Relaxed structures: Hg2ZnSTe2

One point defect at a time was put into Hg2ZnSTe2: Te-on-S antisite; Zn vacancy. The perfect cell has 30 atoms. Its lattice was held, and the atoms relaxed.

A neutral Te-on-S antisite in Hg2ZnSTe2 (Imm2), 30-atom cell, relaxed in PBEsol (VASP):
30
Lattice="-8.6318 4.3851 0 -4.3159 -8.7701 0 6.4738 2.1925 9.1985" pbc="T T T"
Te -10.763 -4.391 1.446
Te -6.474 -4.385 1.436
Te -2.185 -4.38 1.446
Te -6.468 -0.106 1.474
Te -2.164 0.106 1.474
Hg -2.158 -6.578 3.117
Hg -2.105 -2.135 3.076
Hg -6.526 2.135 3.076
Hg -6.438 -2.275 3.235
Hg -2.194 2.275 3.235
Te -8.66 -2.166 4.893
Te -4.226 -2.178 4.89
Te 0 -2.193 4.9
Te -4.406 2.178 4.89
Te 0.028 2.166 4.893
Zn -4.027 -4.392 6.26
Zn -4.605 4.392 6.26
Zn 0.063 -4.374 6.359
Zn -4.316 0 6.36
Zn -0.063 -0.011 6.359
Te -2.158 4.385 7.419
S -2.038 -4.407 7.504
S 2.185 -4.333 7.47
S -2.185 -0.052 7.47
S 2.038 0.022 7.504
Hg -2.157 -2.214 8.869
Hg 2.157 -2.171 8.869
Hg -6.475 -2.061 8.937
Hg -2.157 2.061 8.937
Hg 2.158 2.193 8.915

A neutral Zn vacancy in Hg2ZnSTe2 (Imm2), 30-atom cell, relaxed in PBEsol (VASP):
29
Lattice="-8.6318 4.3851 0 -4.3159 -8.7701 0 6.4738 2.1925 9.1985" pbc="T T T"
Te -2.197 -4.446 1.361
Te -2.119 0.061 1.361
Te -10.796 -4.391 1.482
Te -6.467 -4.379 1.482
Te -6.474 0 1.522
Hg -2.158 -2.193 2.993
Hg -2.005 -6.564 3.23
Hg -2.31 2.179 3.23
Hg -6.608 -2.184 3.26
Hg -6.34 2.184 3.26
Te -4.26 -2.187 4.859
Te -0.056 -2.198 4.859
Te 0 2.193 4.862
Te -8.631 -2.441 5.11
Te -4.316 2.441 5.11
Zn 0.025 -4.459 6.259
Zn -4.34 0.073 6.259
Zn -4.09 -4.391 6.397
Zn -0.225 0.006 6.397
S 2.158 -4.385 7.426
S 1.85 -0.005 7.405
S -1.85 4.39 7.405
S -2.035 -4.417 7.526
S -2.281 0.032 7.526
Hg -6.392 -2.255 8.728
Hg 2.076 -2.13 8.728
Hg 2.125 2.036 8.842
Hg -2.125 2.349 8.842
Hg -2.158 -2.193 8.888
